Relaxed structures: Cd2AsI

Sheets with different numbers of (0001) layers were taken from layered Cd2AsI, stacked as in the bulk. Indices refer to the conventional cell of the ordered crystal (P3m1). Each sheet stands free in vacuum, and its atoms and in-plane lattice relaxed.

A sheet of Cd2AsI (P3m1), 1 layer, relaxed in PBE+D3(BJ) (VASP):
4
Lattice="4.4992 0 0 -2.2496 3.8964 0 0 0 17.2589" pbc="T T F"
I 0 0 6.537
Cd 2.25 1.299 8.094
Cd 0 0 10.66
As 2.25 1.299 10.661

A sheet of Cd2AsI (P3m1), 2 layers, relaxed in PBE+D3(BJ) (VASP):
8
Lattice="4.4989 0 0 -2.2494 3.8962 0 0 0 25.1901" pbc="T T F"
I 0 0 6.693
Cd 2.249 1.299 8.241
As 2.249 1.299 10.805
Cd 0 0 10.884
I 0 0 14.304
Cd 2.249 1.299 15.854
Cd 0 0 18.429
As 2.249 1.299 18.42

A sheet of Cd2AsI (P3m1), 3 layers, relaxed in PBE+D3(BJ) (VASP):
12
Lattice="4.4996 0 0 -2.2498 3.8967 0 0 0 33.1213" pbc="T T F"
I 0 0 6.868
Cd 2.25 1.299 8.414
As 2.25 1.299 10.975
Cd 0 0 11.086
I 0 0 14.464
Cd 2.25 1.299 16.017
Cd 0 0 18.649
As 2.25 1.299 18.572
I 0 0 22.047
Cd 2.25 1.299 23.598
Cd 0 0 26.179
As 2.25 1.299 26.163
